InGa3AlAs2Sb3 (Cm)

InGa3AlAs2Sb3 was built from Ga4AlAs2Sb3 (Cm; itself made from GaSb by substitution) by replacing 25% of the Ga by In in an ordered pattern.

How was it computed?
The geometry is from r2SCAN (500 eV cutoff) under symmetry constraints. Values from the hybrid HSE06 and PBEsol follow a separate relaxation.

Computing times, on virtual CPUs of a shared AMD EPYC server
Method | k-points | One run
r2SCAN | 6×6×6 | 3.1 min on 1 CPU
PBEsol | 6×6×6 | 2.3 min on 1 CPU
r2SCAN+rVV10 | 6×6×6 | 62 s on 2 CPUs
HSE06 | 4×4×4 | 61 s on 4 CPUs
One run is the wall time to compute the 10-atom cell from scratch, at fixed geometry with those k-points, plus any analysis of its bands, orbitals and charges, which differs between methods. Semilocal runs correct the energies, forces and stresses of HSE06 for a coarse k-mesh, and a single run's time leaves them out.

Spin-orbit coupling is left out of the properties listed below, though the crystal holds Sb. The HSE06 k-mesh is coarse, which can put its gap about 0.05 eV off.

What does the calculation predict?
Method | Band gap (eV) | Formation energy (eV/atom) | Volume per atom (Å³) | Bulk modulus (GPa)
r2SCAN | 0.50 | −0.299 | 27.43 | n/a
HSE06 | 0.81 | −0.307 | 27.48 | n/a
PBEsol | 0.08 | −0.162 | 27.16 | 55

In r2SCAN the gap is direct.

What is known of its stability?
At 0 K, r2SCAN finds no imaginary vibration at the zone centre. Its r2SCAN energy of mixing from Ga4AlAs2Sb3 and In4AlAs2Sb3 in the Cm structure is +14 meV/atom.

Where are the atoms?
data_InGa3AlAs2Sb3
_symmetry_space_group_name_H-M 'Cm'
_symmetry_Int_Tables_number 8
_cell_length_a 14.091
_cell_length_b 4.265
_cell_length_c 10.473
_cell_angle_alpha 90
_cell_angle_beta 119.36
_cell_angle_gamma 90
loop_
_atom_site_label
_atom_site_fract_x
_atom_site_fract_y
_atom_site_fract_z
Al1 0.8156 0 0.2182
In1 0.0036 0 0.9991
Ga1 0.6006 0 0.4207
Ga2 0.3843 0 0.576
Ga3 0.1973 0 0.7849
As1 0.4042 0 0.3514
As2 0.1974 0 0.5493
Sb1 0.6156 0 0.179
Sb2 0.9914 0 0.7243
Sb3 0.7898 0 0.9472